Computed properties of Rb2BaThTe4 (P2/m)

This crystal was modelled from Rb2CaThSe4 (P2/m) by replacing Ca by Ba, then replacing Se by Te.

Structure relaxed by r2SCAN in our DFT code. Also run on that structure: the hybrid HSE06 (VASP). Relaxed separately: PBEsol (our DFT code) and r2SCAN+D3(BJ)-ATM+SOC (our DFT code).

Computing times, on virtual CPUs of a shared AMD EPYC server
Method | k-points | One run
r2SCAN (our DFT code) | 4×6×3 | 92 s on 1 CPU
PBEsol (our DFT code) | 4×6×3 | 48 s on 1 CPU
r2SCAN+D3(BJ)-ATM+SOC (our DFT code) | 4×6×3 | 2.4 min on 2 CPUs
TASK (VASP) | 4×6×3 | not given
HSE06 (VASP) | 2×3×2 | not given
HISS (our DFT code) | 2×3×2 | 92 s on 1 CPU
One run is the wall time to compute the 8-atom cell from scratch, at fixed geometry with those k-points, plus any analysis of its bands, orbitals and charges, which differs between methods.

The crystal is monoclinic (P2/m). Its primitive cell in extended XYZ format, in Å:
8
Lattice="8.4977 0 0.0623 0 4.8061 0 -2.7938 0 8.4577" pbc="T T T"
Ba -1.397 2.403 4.229
Te 0.29 0 6.043
Te 5.414 0 2.477
Te 1.623 2.403 2.507
Te 4.081 2.403 6.013
Rb 0 0 0
Rb 4.249 2.403 0.031
Th 2.852 0 4.26

Rb has 6 Te at 3.61 to 3.92 Å; Ba has 6 Te at 3.45 to 3.48 Å; Th has 6 Te at 3.12 to 3.22 Å.

Property | r2SCAN | HSE06 | PBEsol | r2SCAN+D3(BJ)-ATM+SOC
Band gap (eV) | 1.76 | 2.02 | 1.35 | 1.56
Formation energy (eV/atom) | −1.635 | n/a | −1.332 | −1.624
Volume per atom (Å³) | 43.28 | n/a | 41.36 | 42.42
Mean static permittivity | 11.4 | n/a | 12.3 | n/a
Bulk modulus (GPa) | n/a | n/a | 24 | n/a
Harmonic-mean electron mass (m_e) | 0.715 | n/a | 0.628 | 0.682
Harmonic-mean hole mass (m_e) | 0.62 | n/a | 0.54 | 0.58

In r2SCAN the gap is direct; the valence edge is mainly Te p; the conduction edge is mainly Th d. TASK in the program VASP disagrees on the harmonic-mean electron mass, giving 1.366 m_e.

At 0 K, r2SCAN finds no imaginary vibration at the zone centre.